Relaxed structures: C10H8

Hydrostatic pressure was applied to C10H8. The atoms and the lattice relaxed at each pressure.

C10H8 (P21/c), relaxed in HSE06+D3 (VASP):
{"group": "P2_1/c", "cell": {"a": 7.863, "b": 5.918, "c": 8.144, "beta": 115.09}, "sites": [["C", "4e", 0.0366, 0.6059, 0.489], ["C", "4e", 0.0781, 0.249, 0.6523], ["C", "4e", 0.2221, 0.6645, 0.6092], ["C", "4e", 0.2569, 0.1889, 0.2676], ["C", "4e", 0.3296, 0.521, 0.7455], ["H", "4e", 0.0218, 0.0879, 0.6687], ["H", "4e", 0.2769, 0.6737, 0.0919], ["H", "4e", 0.3424, 0.1985, 0.8763], ["H", "4e", 0.4712, 0.5697, 0.8369]]}

C10H8 (P21/c), relaxed in rVV10 (our DFT code):
{"group": "P2_1/c", "cell": {"a": 7.768, "b": 5.882, "c": 7.993, "beta": 114.57}, "sites": [["C", "4e", 0.0373, 0.608, 0.489], ["C", "4e", 0.079, 0.2439, 0.6538], ["C", "4e", 0.2255, 0.6666, 0.6111], ["C", "4e", 0.261, 0.1936, 0.2712], ["C", "4e", 0.3347, 0.5197, 0.7495], ["H", "4e", 0.022, 0.08, 0.6694], ["H", "4e", 0.2812, 0.6693, 0.094], ["H", "4e", 0.3478, 0.1915, 0.8811], ["H", "4e", 0.4782, 0.5687, 0.8423]]}

C10H8 (P21/c), relaxed in r2SCAN+rVV10 (VASP):
{"group": "P2_1/c", "cell": {"a": 7.639, "b": 5.84, "c": 7.905, "beta": 113.72}, "sites": [["C", "4e", 0.0375, 0.6087, 0.4897], ["C", "4e", 0.0778, 0.2424, 0.6527], ["C", "4e", 0.2251, 0.6685, 0.6128], ["C", "4e", 0.2592, 0.1939, 0.2713], ["C", "4e", 0.3333, 0.5212, 0.751], ["H", "4e", 0.02, 0.0773, 0.6673], ["H", "4e", 0.281, 0.6658, 0.0966], ["H", "4e", 0.3454, 0.1904, 0.881], ["H", "4e", 0.4764, 0.5715, 0.845]]}

C10H8 (P21/c), at 0.5 GPa, relaxed in HSE06+D3 (VASP):
{"group": "P2_1/c", "cell": {"a": 7.741, "b": 5.855, "c": 7.983, "beta": 114.54}, "sites": [["C", "4e", 0.0368, 0.6075, 0.4892], ["C", "4e", 0.0791, 0.2451, 0.653], ["C", "4e", 0.2238, 0.6669, 0.6108], ["C", "4e", 0.2594, 0.1918, 0.2698], ["C", "4e", 0.3324, 0.5212, 0.7483], ["H", "4e", 0.0222, 0.0815, 0.6686], ["H", "4e", 0.2789, 0.6689, 0.094], ["H", "4e", 0.3456, 0.1935, 0.8793], ["H", "4e", 0.475, 0.5709, 0.841]]}

C10H8 (P21/c), at 0.5 GPa, relaxed in r2SCAN+rVV10 (VASP):
{"group": "P2_1/c", "cell": {"a": 7.56, "b": 5.782, "c": 7.783, "beta": 113.38}, "sites": [["C", "4e", 0.0377, 0.6097, 0.4894], ["C", "4e", 0.0786, 0.2396, 0.654], ["C", "4e", 0.2268, 0.67, 0.6129], ["C", "4e", 0.2614, 0.1962, 0.2734], ["C", "4e", 0.336, 0.5211, 0.7524], ["H", "4e", 0.0207, 0.0727, 0.6689], ["H", "4e", 0.283, 0.6628, 0.0959], ["H", "4e", 0.3484, 0.1869, 0.8841], ["H", "4e", 0.4801, 0.5723, 0.8466]]}

C10H8 (P21/c), at 1 GPa, relaxed in HSE06+D3 (VASP):
{"group": "P2_1/c", "cell": {"a": 7.643, "b": 5.798, "c": 7.869, "beta": 114.14}, "sites": [["C", "4e", 0.037, 0.6089, 0.4894], ["C", "4e", 0.0796, 0.2421, 0.6539], ["C", "4e", 0.2256, 0.6687, 0.6117], ["C", "4e", 0.2614, 0.1941, 0.2718], ["C", "4e", 0.3348, 0.5216, 0.7504], ["H", "4e", 0.0222, 0.0768, 0.6693], ["H", "4e", 0.2809, 0.6652, 0.0946], ["H", "4e", 0.3482, 0.19, 0.8822], ["H", "4e", 0.4784, 0.5722, 0.8438]]}

C10H8 (P21/c), at 1 GPa, relaxed in r2SCAN+rVV10 (VASP):
{"group": "P2_1/c", "cell": {"a": 7.474, "b": 5.74, "c": 7.688, "beta": 112.95}, "sites": [["C", "4e", 0.0378, 0.6108, 0.4895], ["C", "4e", 0.0792, 0.2373, 0.6545], ["C", "4e", 0.228, 0.6717, 0.6137], ["C", "4e", 0.2629, 0.1977, 0.2749], ["C", "4e", 0.3378, 0.5217, 0.7541], ["H", "4e", 0.0209, 0.0688, 0.669], ["H", "4e", 0.2845, 0.6596, 0.0966], ["H", "4e", 0.3504, 0.1843, 0.8862], ["H", "4e", 0.4826, 0.5738, 0.849]]}

C10H8 (P21/c), at 1.5 GPa, relaxed in HSE06+D3 (VASP):
{"group": "P2_1/c", "cell": {"a": 7.57, "b": 5.762, "c": 7.761, "beta": 113.75}, "sites": [["C", "4e", 0.0373, 0.6095, 0.4893], ["C", "4e", 0.0799, 0.2399, 0.6542], ["C", "4e", 0.2264, 0.6699, 0.6127], ["C", "4e", 0.2623, 0.1959, 0.2736], ["C", "4e", 0.3361, 0.5215, 0.7524], ["H", "4e", 0.0227, 0.0729, 0.6694], ["H", "4e", 0.2817, 0.6626, 0.0958], ["H", "4e", 0.3499, 0.1873, 0.8846], ["H", "4e", 0.4801, 0.5732, 0.8465]]}

C10H8 (P21/c), at 1.5 GPa, relaxed in r2SCAN+rVV10 (VASP):
{"group": "P2_1/c", "cell": {"a": 7.4, "b": 5.705, "c": 7.61, "beta": 112.58}, "sites": [["C", "4e", 0.038, 0.6117, 0.4896], ["C", "4e", 0.0798, 0.2352, 0.6548], ["C", "4e", 0.2291, 0.6732, 0.6146], ["C", "4e", 0.2642, 0.1991, 0.2761], ["C", "4e", 0.3393, 0.5222, 0.7555], ["H", "4e", 0.0212, 0.0653, 0.6688], ["H", "4e", 0.2858, 0.6568, 0.0978], ["H", "4e", 0.352, 0.1818, 0.8877], ["H", "4e", 0.4846, 0.575, 0.8511]]}
